IrNi3Ag4 (R3m)

IrNi3Ag4 was modelled from CoNi3Cu4 (R3m; itself made from Cu by substitution) by replacing Cu by Ag, then replacing Co by Ir.

The DFT code relaxed the cell in PBEsol, with the DFT code's soft PAW datasets, plane waves to 420 eV, Gaussian smearing of 0.1 eV. A copy was also relaxed with the machine-learned potential PET-OMat-S and r2SCAN.

Computing times, on virtual CPUs of a shared AMD EPYC server
Method | k-points | One run
PBEsol | 15×15×15 | 2.4 min on 16 CPUs
r2SCAN | 15×15×15 | 3.1 min on 16 CPUs
PET-OMat-S | n/a | under 1 s on 1 CPU
PBEsol+DMFT (w2dynamics) | 14×14×14 | not given
One run is the wall time to compute the 8-atom cell from scratch, at fixed geometry with those k-points, plus any analysis of its bands, orbitals and charges, which differs between methods. DMFT's k-points and times are for primitive cells, which can have fewer atoms, and one run covers its bands and all the iterations of its loop.

The density of states is a broadened average over interpolated bands, and can be 20% or more from the value at the Fermi level itself. Bulk IrNi3Ag4 was computed with parallel spins. At its relaxed geometry under PBEsol, one antiparallel start ends within 15 meV per magnetic atom, so the true order is left open.

The crystal is trigonal (R3m). Its primitive cell in extended XYZ format, in Å:
8
Lattice="-1.3535 2.3444 0 1.3535 2.3444 0 -1.3535 -0.7815 -17.6679" pbc="T T T"
Ir 0 3.126 -2.137
Ni -1.354 0.781 -15.244
Ni -1.354 2.344 -13.446
Ni -1.354 2.344 -6.665
Ag 0 1.563 -17.422
Ag 0 1.563 -11.263
Ag 0 3.126 -8.811
Ag 0 1.563 -4.518

At 0 K, PET-OMat-S finds no imaginary vibration at the zone centre. In PBEsol it is unstable against its elements.

Property | PBEsol | PET-OMat-S | r2SCAN
Formation energy (eV/atom) | 0.264 | 0.254 | n/a
Spin moment per atom (μB) | 0.17 | n/a | 0.33
Volume per atom (Å³) | 14.02 | 14.69 | n/a
Bulk modulus (GPa) | n/a | 145 | n/a
Density of states at E_F (states/eV per atom) | 1.07 | n/a | 0.75

It has no band gap in PBEsol, and the states at the Fermi level are mainly Ni d. Dynamical mean-field theory (PBEsol+DMFT in w2dynamics; U = 8.5 eV and J = 0.93 eV on Ni d) describes the paramagnet at 600 K. Such results depend on U and J. The paramagnet is a Fermi liquid. It has a mass enhancement of 2.4 and no large unscreened d moment.